Relaxed structures: Sc6ReO12

One point defect at a time was put into Sc6ReO12: O vacancy (3-fold site); Sc vacancy. The perfect cell has 38 atoms. Its lattice was held, and the atoms relaxed.

A neutral O vacancy (3-fold site) in Sc6ReO12 (R-3), 38-atom cell, spin-polarized, relaxed in HSE06:
37
Lattice="0 5.3354 5.7913 4.6206 2.6677 -5.7913 -4.6206 2.6677 -5.7913" pbc="T T T"
O 1.165 3.914 -8.155
O -1.884 5.121 -8.235
O 0.743 7.11 -8.135
O -0.826 3.395 -6.484
O 1.842 5.573 -6.265
O -1.077 6.749 -6.301
Sc 1.303 3.594 -6.079
Sc 0.805 7.475 -6.076
Sc -2.146 5.001 -6.037
Re -4.554 2.712 -5.86
O -0.492 9.059 -4.946
O 3.627 4.02 -4.789
O -3.023 2.89 -4.738
O 0.924 3.913 -3.971
O -1.68 5.026 -3.912
O -2.58 8.117 -3.493
O -1.083 1.655 -3.367
O 0.283 6.959 -3.371
Sc 0.928 1.801 -3.209
Sc -3.319 6.241 -3.198
Re 0.068 5.164 -2.969
Sc 2.413 7.683 -2.977
Sc -0.746 8.812 -2.836
Sc 3.355 4.359 -2.722
Sc -2.459 3.053 -2.643
O 1.77 5.476 -1.963
O -0.865 4.338 -1.631
O 0.613 1.548 -1.11
O -3.297 6.73 -1.078
O 2.997 7.825 -1.012
Sc 2.188 5.529 0.119
Sc -0.898 3.371 0.321
Sc -1.415 7.05 0.384
O 1.11 3.758 0.472
O 0.745 6.964 0.472
O -2.071 5.141 0.759
O -0.735 3.649 2.38
